Relaxed structures: ScCoTeSe

Films of ScCoTeSe with (11-20) faces were cut to different thicknesses. Each has the bulk's composition, and bare surfaces. The in-plane lattice was held at the bulk's, and all atoms relaxed.

The (11-20) surface of ScCoTeSe (P3m1), 3.7 Å film, relaxed in LDA (GPAW):
8
Lattice="6.0993 0 0 0 6.3648 0 0 0 14.8422" pbc="T T F"
Te 4.847 1.592 6.015
Se 1.26 4.773 6.315
Co 0.046 0.001 7.421
Sc 2.996 0 7.42
Co 0.046 3.183 7.421
Sc 2.996 3.182 7.422
Se 1.26 1.59 8.527
Te 4.847 4.774 8.827

The (11-20) surface of ScCoTeSe (P3m1), 5.5 Å film, relaxed in LDA (GPAW):
12
Lattice="6.0993 0 0 0 6.3648 0 0 0 16.6844" pbc="T T F"
Te 4.885 1.175 6.359
Sc 2.839 3.192 6.579
Se 1.259 5.237 6.563
Co 0.204 3.165 6.831
Co 0.035 0.028 8.342
Se 1.348 1.982 8.342
Te 4.734 4.28 8.342
Sc 2.953 6.36 8.342
Co 0.204 3.165 9.853
Sc 2.839 3.192 10.105
Se 1.259 5.237 10.121
Te 4.885 1.175 10.325

The (11-20) surface of ScCoTeSe (P3m1), 7.4 Å film, relaxed in LDA (GPAW):
16
Lattice="6.0993 0 0 0 6.3648 0 0 0 18.5266" pbc="T T F"
Te 4.742 1.24 5.997
Se 1.206 5.09 6.522
Sc 2.969 3.222 6.766
Co 0.133 3.01 6.903
Co 5.965 0.251 7.921
Sc 2.96 6.322 8.106
Se 1.485 2.001 8.414
Te 4.937 4.324 8.487
Te 4.937 1.142 10.039
Se 1.485 5.184 10.112
Sc 2.96 3.139 10.42
Co 5.965 3.433 10.605
Co 0.133 6.192 11.624
Sc 2.969 0.039 11.76
Se 1.206 1.908 12.005
Te 4.742 4.422 12.53
